Relaxed structures: TaMoN2

Films of TaMoN2 with (100) faces were cut to different thicknesses. Each has the bulk's composition, and bare surfaces. Indices refer to the conventional cell of the ordered crystal (Imm2). On the hexagonal axes of the simpler crystal in which Mo and Ta aren't told apart, (100) is of the type {11-20}. The in-plane lattice was held at the bulk's, and all atoms relaxed.

The (100) surface of TaMoN2 (Imm2), 4.3 Å film, relaxed in PBEsol (VASP):
24
Lattice="4.9191 0 0 0 11.4676 0 0 0 15.8956" pbc="T T F"
N 4.035 0 6.582
Ta 2.493 1.45 6.621
N 0.942 2.857 6.583
N 3.943 5.734 6.621
N 0.942 8.611 6.583
Ta 2.493 10.017 6.621
Mo 2.415 4.333 6.685
Mo 2.415 7.134 6.685
N 1.663 0 7.948
Mo 0.019 1.427 7.948
N 3.305 2.843 7.948
Ta 4.899 4.296 7.948
N 1.563 5.734 7.948
Ta 4.899 7.172 7.948
N 3.305 8.624 7.948
Mo 0.019 10.04 7.948
Mo 2.415 4.333 9.21
Mo 2.415 7.134 9.21
N 4.035 0 9.314
Ta 2.493 1.45 9.275
N 0.942 2.857 9.313
N 3.943 5.734 9.274
N 0.942 8.611 9.313
Ta 2.493 10.017 9.275

The (100) surface of TaMoN2 (Imm2), 5.8 Å film, relaxed in PBEsol (VASP):
32
Lattice="4.9191 0 0 0 11.4676 0 0 0 17.3434" pbc="T T F"
N 4.03 0 6.628
N 0.917 2.822 6.629
N 0.917 8.646 6.629
Ta 2.491 1.465 6.712
N 3.947 5.734 6.658
Ta 2.491 10.002 6.712
Mo 2.449 4.319 6.754
Mo 2.449 7.148 6.754
N 1.615 0 7.836
Ta 0.007 4.275 7.799
Ta 0.007 7.193 7.799
Mo 0.002 1.418 7.942
N 3.313 2.834 7.92
N 1.564 5.734 7.911
N 3.313 8.634 7.92
Mo 0.002 10.05 7.942
N 4.023 0 9.432
N 0.853 2.9 9.424
Mo 2.462 4.316 9.401
Mo 2.462 7.152 9.401
N 0.853 8.567 9.424
Ta 2.467 1.459 9.544
N 4.074 5.734 9.508
Ta 2.467 10.009 9.544
Mo 4.909 1.415 10.589
Ta 0.031 4.269 10.631
Ta 0.031 7.199 10.631
Mo 4.909 10.053 10.589
N 1.487 0 10.685
N 3.377 2.912 10.714
N 1.571 5.734 10.715
N 3.377 8.556 10.714

The (100) surface of TaMoN2 (Imm2), 7.2 Å film, relaxed in PBEsol (VASP):
40
Lattice="4.9191 0 0 0 11.4676 0 0 0 18.7912" pbc="T T F"
N 4.043 0 6.586
Ta 2.508 1.454 6.642
N 0.931 2.85 6.615
N 0.931 8.618 6.615
Ta 2.508 10.013 6.642
Mo 2.413 4.322 6.695
N 3.939 5.734 6.65
Mo 2.413 7.145 6.695
Ta 4.916 4.294 7.846
Ta 4.916 7.174 7.846
N 1.665 0 7.891
Mo 0.005 1.427 7.872
N 3.279 2.863 7.926
N 3.279 8.605 7.926
Mo 0.005 10.041 7.872
N 1.612 5.734 7.962
N 4.134 0 9.396
Ta 2.46 1.443 9.396
N 0.778 2.872 9.396
Mo 2.456 4.31 9.396
N 4.134 5.734 9.396
Mo 2.456 7.157 9.396
N 0.778 8.596 9.396
Ta 2.46 10.024 9.396
N 1.612 5.734 10.829
N 1.665 0 10.9
Mo 0.005 1.427 10.919
N 3.279 2.863 10.865
Ta 4.916 4.294 10.945
Ta 4.916 7.174 10.945
N 3.279 8.605 10.865
Mo 0.005 10.041 10.919
Ta 2.508 1.454 12.149
Mo 2.413 4.322 12.096
N 3.939 5.734 12.141
Mo 2.413 7.145 12.096
Ta 2.508 10.013 12.149
N 4.043 0 12.205
N 0.931 2.85 12.177
N 0.931 8.618 12.177
